Cu3SbTe4 (I-42m)

The starting structure is a calculated one from the Alexandria database (agm002146156).

r2SCAN: meta-GGA DFT (our DFT code), gave the structure
HSE06: hybrid DFT (our DFT code), at the r2SCAN geometry
PBEsol: plane-wave DFT (our DFT code), relaxed for itself
PET-OMat-S: machine-learned potential, relaxed for itself

Computing times, on virtual CPUs of a shared AMD EPYC server
Method | k-points | One run
r2SCAN (our DFT code) | 9×9×9 | 4.2 min on 1 CPU
r2SCAN (VASP) | 9×9×9 | not given
PBEsol (our DFT code) | 9×9×9 | 2.6 min on 1 CPU
r2SCAN+rVV10 (our DFT code) | 9×9×9 | 2.5 min on 1 CPU
HISS (our DFT code) | 9×9×9 | 2.2 min on 16 CPUs
HSE06 (our DFT code) | 9×9×9 | 2.3 min on 16 CPUs
PET-OMat-S | n/a | under 1 s on 1 CPU
One run is the wall time to compute the 8-atom cell from scratch, at fixed geometry with those k-points, plus any analysis of its bands, orbitals and charges, which differs between methods.

HSE06 tends to make a metal's bands too wide and its moments too large, so a GGA is often nearer to measurement. The density of states is a broadened average over interpolated bands, and can be 20% or more from the value at the Fermi level itself.

Formation energy (eV/atom): r2SCAN gives −0.090, PBEsol gives −0.011, PET-OMat-S gives −0.072
Volume per atom (Å³): r2SCAN gives 27.90, PBEsol gives 27.16, PET-OMat-S gives 28.56
Bulk modulus (GPa): PBEsol gives 58, PET-OMat-S gives 50
Density of states at E_F (states/eV per atom): r2SCAN gives 0.30, HSE06 gives 0.12, PBEsol gives 0.38
Shear modulus (GPa): PBEsol gives 18, PET-OMat-S gives 14
Debye temperature from elasticity (K): PBEsol gives 191, PET-OMat-S gives 170
Highest phonon at Γ (cm⁻¹): PBEsol gives 187, PET-OMat-S gives 172

It has no band gap in r2SCAN, and the states at the Fermi level are mainly Te p and Cu d. It has none in HISS or HSE06 either.

At 0 K, PBEsol finds no imaginary vibration at the zone centre.

data_Cu3SbTe4
_symmetry_space_group_name_H-M 'I-42m'
_symmetry_Int_Tables_number 121
_cell_length_a 6.078
_cell_length_b 6.078
_cell_length_c 12.085
_cell_angle_alpha 90
_cell_angle_beta 90
_cell_angle_gamma 90
loop_
_atom_site_label
_atom_site_fract_x
_atom_site_fract_y
_atom_site_fract_z
Cu1 0 0 0
Cu2 0 0.5 0.25
Sb1 0 0 0.5
Te1 0.23 0.23 0.1357